Relaxed structures: Ti2NbZn3

In Ti2NbZn3, one Ti atom in 8 was replaced by V, Zr or Ta. All runs used one cell of 24 atoms, in which the atoms and the lattice relaxed.

Ti2NbZn3 (P4/mmm), relaxed in PBEsol:
{"group": "P4/mmm", "cell": {"a": 2.806, "c": 11.467}, "sites": [["Nb", "1a", 0, 0, 0], ["Ti", "2g", 0, 0, 0.3353], ["Zn", "1d", 0.5, 0.5, 0.5], ["Zn", "2h", 0.5, 0.5, 0.1716]]}

Ti2NbZn3 (P4/mmm), relaxed in HSE12:
{"group": "P4/mmm", "cell": {"a": 2.843, "c": 11.559}, "sites": [["Nb", "1a", 0, 0, 0], ["Ti", "2g", 0, 0, 0.3351], ["Zn", "1d", 0.5, 0.5, 0.5], ["Zn", "2h", 0.5, 0.5, 0.1718]]}

Ti2NbZn3 (P4/mmm), relaxed in HSE06:
{"group": "P4/mmm", "cell": {"a": 2.842, "c": 11.579}, "sites": [["Nb", "1a", 0, 0, 0], ["Ti", "2g", 0, 0, 0.3348], ["Zn", "1d", 0.5, 0.5, 0.5], ["Zn", "2h", 0.5, 0.5, 0.1715]]}

V substituting for Ti in Ti2NbZn3 (P4/mmm), 1 in 8, spin-polarized, relaxed in r2SCAN:
{"group": "I4mm", "cell": {"a": 5.63, "c": 23.367}, "sites": [["Nb", "2a", 0, 0, 0.5016], ["Nb", "2a", 0, 0, 0.999], ["Nb", "4b", 0, 0.5, 0.0002], ["Ti", "2a", 0, 0, 0.3321], ["Ti", "2a", 0, 0, 0.6672], ["Ti", "2a", 0, 0, 0.8315], ["Ti", "4b", 0, 0.5, 0.1674], ["Ti", "4b", 0, 0.5, 0.3326], ["V", "2a", 0, 0, 0.1682], ["Zn", "8c", 0.2466, 0.2466, 0.0858], ["Zn", "8c", 0.248, 0.248, 0.2494], ["Zn", "8c", 0.249, 0.249, 0.4148]]}

V substituting for Ti in Ti2NbZn3 (P4/mmm), 1 in 8, spin-polarized, relaxed in PBEsol:
{"group": "I4mm", "cell": {"a": 5.579, "c": 22.992}, "sites": [["Nb", "2a", 0, 0, 0], ["Nb", "2a", 0, 0, 0.5012], ["Nb", "4b", 0, 0.5, 0.0004], ["Ti", "2a", 0, 0, 0.3317], ["Ti", "2a", 0, 0, 0.6674], ["Ti", "2a", 0, 0, 0.8314], ["Ti", "4b", 0, 0.5, 0.1676], ["Ti", "4b", 0, 0.5, 0.3324], ["V", "2a", 0, 0, 0.1676], ["Zn", "8c", 0.2466, 0.2466, 0.0866], ["Zn", "8c", 0.247, 0.247, 0.2491], ["Zn", "8c", 0.2497, 0.2497, 0.4143]]}

Zr substituting for Ti in Ti2NbZn3 (P4/mmm), 1 in 8, relaxed in r2SCAN:
{"group": "I4mm", "cell": {"a": 5.712, "c": 23.045}, "sites": [["Nb", "2a", 0, 0, 0.0002], ["Nb", "2a", 0, 0, 0.498], ["Nb", "4b", 0, 0.5, 0.4991], ["Ti", "2a", 0, 0, 0.3324], ["Ti", "2a", 0, 0, 0.6675], ["Ti", "2a", 0, 0, 0.8347], ["Ti", "4b", 0, 0.5, 0.1676], ["Ti", "4b", 0, 0.5, 0.3329], ["Zn", "8c", 0.2432, 0.2432, 0.7519], ["Zn", "8c", 0.2434, 0.2434, 0.5841], ["Zn", "8c", 0.2499, 0.2499, 0.9141], ["Zr", "2a", 0, 0, 0.1677]]}

Zr substituting for Ti in Ti2NbZn3 (P4/mmm), 1 in 8, relaxed in PBEsol:
{"group": "I4mm", "cell": {"a": 5.647, "c": 23.012}, "sites": [["Nb", "2a", 0, 0, 0.0001], ["Nb", "2a", 0, 0, 0.4981], ["Nb", "4b", 0, 0.5, 0.4992], ["Ti", "2a", 0, 0, 0.3324], ["Ti", "2a", 0, 0, 0.6675], ["Ti", "2a", 0, 0, 0.8345], ["Ti", "4b", 0, 0.5, 0.1676], ["Ti", "4b", 0, 0.5, 0.3329], ["Zn", "8c", 0.2438, 0.2438, 0.7518], ["Zn", "8c", 0.2439, 0.2439, 0.584], ["Zn", "8c", 0.2499, 0.2499, 0.9142], ["Zr", "2a", 0, 0, 0.1677]]}

Ta substituting for Ti in Ti2NbZn3 (P4/mmm), 1 in 8, relaxed in r2SCAN:
{"group": "I4mm", "cell": {"a": 5.664, "c": 23.103}, "sites": [["Nb", "2a", 0, 0, 0.0004], ["Nb", "2a", 0, 0, 0.4997], ["Nb", "4b", 0, 0.5, 0.4996], ["Ta", "2a", 0, 0, 0.1677], ["Ti", "2a", 0, 0, 0.3318], ["Ti", "2a", 0, 0, 0.6674], ["Ti", "2a", 0, 0, 0.8326], ["Ti", "4b", 0, 0.5, 0.1677], ["Ti", "4b", 0, 0.5, 0.333], ["Zn", "8c", 0.2484, 0.2484, 0.7505], ["Zn", "8c", 0.2484, 0.2484, 0.5853], ["Zn", "8c", 0.2499, 0.2499, 0.9142]]}

Ta substituting for Ti in Ti2NbZn3 (P4/mmm), 1 in 8, relaxed in PBEsol:
{"group": "I4mm", "cell": {"a": 5.606, "c": 23.054}, "sites": [["Nb", "2a", 0, 0, 0.0002], ["Nb", "2a", 0, 0, 0.4997], ["Nb", "4b", 0, 0.5, 0.4996], ["Ta", "2a", 0, 0, 0.1676], ["Ti", "2a", 0, 0, 0.3318], ["Ti", "2a", 0, 0, 0.6673], ["Ti", "2a", 0, 0, 0.8328], ["Ti", "4b", 0, 0.5, 0.1677], ["Ti", "4b", 0, 0.5, 0.333], ["Zn", "8c", 0.2483, 0.2483, 0.7505], ["Zn", "8c", 0.2484, 0.2484, 0.5852], ["Zn", "8c", 0.25, 0.25, 0.9143]]}

Ta substituting for Ti in Ti2NbZn3 (P4/mmm), 1 in 8, relaxed in HSE12:
{"group": "I4mm", "cell": {"a": 5.673, "c": 23.269}, "sites": [["Nb", "2a", 0, 0, 0.0009], ["Nb", "2a", 0, 0, 0.4992], ["Nb", "4b", 0, 0.5, 0.4996], ["Ta", "2a", 0, 0, 0.1673], ["Ti", "2a", 0, 0, 0.3317], ["Ti", "2a", 0, 0, 0.6672], ["Ti", "2a", 0, 0, 0.8321], ["Ti", "4b", 0, 0.5, 0.1673], ["Ti", "4b", 0, 0.5, 0.3336], ["Zn", "8c", 0.2482, 0.2482, 0.585], ["Zn", "8c", 0.2491, 0.2491, 0.751], ["Zn", "8c", 0.2494, 0.2494, 0.9141]]}

Ta substituting for Ti in Ti2NbZn3 (P4/mmm), 1 in 8, relaxed in HSE06:
{"group": "I4mm", "cell": {"a": 5.676, "c": 23.282}, "sites": [["Nb", "2a", 0, 0, 0.0007], ["Nb", "2a", 0, 0, 0.4994], ["Nb", "4b", 0, 0.5, 0.4996], ["Ta", "2a", 0, 0, 0.1673], ["Ti", "2a", 0, 0, 0.3318], ["Ti", "2a", 0, 0, 0.6673], ["Ti", "2a", 0, 0, 0.8324], ["Ti", "4b", 0, 0.5, 0.1673], ["Ti", "4b", 0, 0.5, 0.3335], ["Zn", "8c", 0.2483, 0.2483, 0.585], ["Zn", "8c", 0.2489, 0.2489, 0.7508], ["Zn", "8c", 0.2496, 0.2496, 0.9143]]}
